Relaxed structures: Co4GeSi3

One point defect at a time was put into Co4GeSi3: Co vacancy (next to 6 Co, 2 Ge and 5 Si); Co vacancy (next to 6 Co, 1 Ge and 6 Si); Ge vacancy. The perfect cell has 32 atoms. Its lattice was held, and the atoms relaxed.

A neutral Co vacancy (next to 6 Co, 2 Ge and 5 Si) in Co4GeSi3 (R3), 32-atom cell, relaxed in LDA (VASP):
31
Lattice="0 7.1775 2.5531 6.2159 -3.5888 2.5531 6.2159 3.5888 -2.5531" pbc="T T T"
Si 5.236 2.382 -1.668
Si 5.653 5.037 -1.676
Co 7.101 1.303 -0.907
Co 3.783 3.979 -0.881
Co 7.79 5.522 -0.893
Ge 9.321 1.792 -0.086
Ge 6.198 7.179 -0.075
Ge 3.144 1.883 -0.017
Co 6.197 3.592 0.174
Si 8.768 6.828 0.796
Si 1.547 -0.223 0.866
Si 7.747 -0.24 0.86
Si 5.684 1.425 0.857
Si 2.191 4.142 0.901
Si 8.356 4.185 0.871
Si 4.594 5.12 0.885
Si 10.863 5.122 0.889
Co 10.852 7.265 1.622
Co 7.091 -2.306 1.665
Co 3.804 0.424 1.651
Co 7.778 1.91 1.662
Co 10.194 3.074 1.652
Co 0.677 5.77 1.665
Co 6.887 5.774 1.65
Co 4.646 7.297 1.659
Ge 6.186 3.576 2.475
Co 6.22 -0.014 2.694
Co 3.117 5.356 2.686
Co 9.315 5.39 2.715
Si 8.744 3.27 3.428
Si 5.238 5.946 3.412

A neutral Co vacancy (next to 6 Co, 1 Ge and 6 Si) in Co4GeSi3 (R3), 32-atom cell, relaxed in LDA (VASP):
{"group": "R3", "cell": {"a": 12.432, "c": 7.659}, "sites": [["Co", "9b", 0.0468, 0.7028, 0.4483], ["Co", "9b", 0.047, 0.2016, 0.4518], ["Co", "9b", 0.131, 0.0117, 0.1188], ["Co", "9b", 0.1609, 0.4566, 0.4488], ["Co", "9b", 0.1654, 0.3334, 0.9802], ["Ge", "3a", 0, 0, 0.3574], ["Ge", "9b", 0.0012, 0.5005, 0.3428], ["Si", "9b", 0.0216, 0.3881, 0.8865], ["Si", "9b", 0.0233, 0.8877, 0.8873], ["Si", "9b", 0.032, 0.8111, 0.2174], ["Si", "9b", 0.1904, 0.7185, 0.2162]]}

A neutral Ge vacancy in Co4GeSi3 (R3), 32-atom cell, spin-polarized, relaxed in LDA (VASP):
{"group": "R3", "cell": {"a": 12.432, "c": 7.659}, "sites": [["Co", "3a", 0, 0, 0.6467], ["Co", "9b", 0.0009, 0.4984, 0.6462], ["Co", "9b", 0.0421, 0.7002, 0.4521], ["Co", "9b", 0.0466, 0.2041, 0.4532], ["Co", "9b", 0.1316, 0.0128, 0.1174], ["Co", "9b", 0.159, 0.4543, 0.4473], ["Ge", "9b", 0.1661, 0.832, 0.6756], ["Si", "9b", 0.0232, 0.8889, 0.8883], ["Si", "9b", 0.0232, 0.3895, 0.8864], ["Si", "9b", 0.0299, 0.8177, 0.2266], ["Si", "9b", 0.1906, 0.1401, 0.5436]]}
